Crystal record: Ag2CuSnS4 (Fmm2)

Ag2CuSnS4 was built from Ag2FeSnS4 (I-42m) by replacing Fe by Cu.

Method
PBEsol: plane-wave DFT, gave the structure
HSE06: hybrid DFT, relaxed for itself
PET-OMat-S: machine-learned potential, relaxed for itself
r2SCAN: meta-GGA DFT, relaxed for itself

Computing times, on virtual CPUs of a shared AMD EPYC server
Method | k-points | One run
PBEsol | 5×5×4 | 1.7 min on 1 CPU
r2SCAN | 5×5×4 | 1.8 min on 1 CPU
HSE06 | 5×5×4 | 1.7 min on 8 CPUs
HSEsol | 5×5×4 | 1.8 min on 8 CPUs
PET-OMat-S | n/a | under 1 s on 1 CPU
One run is the wall time to compute the 16-atom cell from scratch, at fixed geometry with those k-points, plus any analysis of its bands, orbitals and charges, which differs between methods.

To within 0.02 Å, the relaxed crystal has the higher symmetry I-42m. In a test of crystals so near a higher symmetry, about one in twenty had stopped over 1 meV per atom short of its minimum. The formation energy's elemental references include the S8 molecule. HSE06 tends to make a metal's bands too wide and its moments too large, so a GGA is often nearer to measurement. The density of states is a broadened average over interpolated bands, and can be 20% or more from the value at the Fermi level itself.

Structure
data_Ag2CuSnS4
_symmetry_space_group_name_H-M 'Fmm2'
_symmetry_Int_Tables_number 42
_cell_length_a 7.652
_cell_length_b 7.655
_cell_length_c 11.7
_cell_angle_alpha 90
_cell_angle_beta 90
_cell_angle_gamma 90
loop_
_atom_site_label
_atom_site_fract_x
_atom_site_fract_y
_atom_site_fract_z
S1 0.2651 0 0.3832
S2 0 0.2348 0.1168
Cu1 0 0 0
Ag1 0.25 0.25 0.25
Sn1 0 0 0.5001

Properties
Property | PBEsol | HSE06 | PET-OMat-S | r2SCAN
Formation energy (eV/atom) | −0.246 | −0.254 | −0.232 | −0.318
Volume per atom (Å³) | 21.41 | 22.33 | 22.62 | 22.10
Bulk modulus (GPa) | 71 | 61 | 59 | 66
Density of states within 0.4 eV of E_F (states/eV per atom) | 0.48 | 0.47 | n/a | 0.53
Shear modulus (GPa) | 18 | 17 | 17 | 17
Debye temperature from elasticity (K) | 225 | 220 | 222 | 221

It has no band gap in PBEsol. It has none in HSE06 or HSEsol either.

Stability
At 0 K, PBEsol finds no imaginary vibration at the zone centre.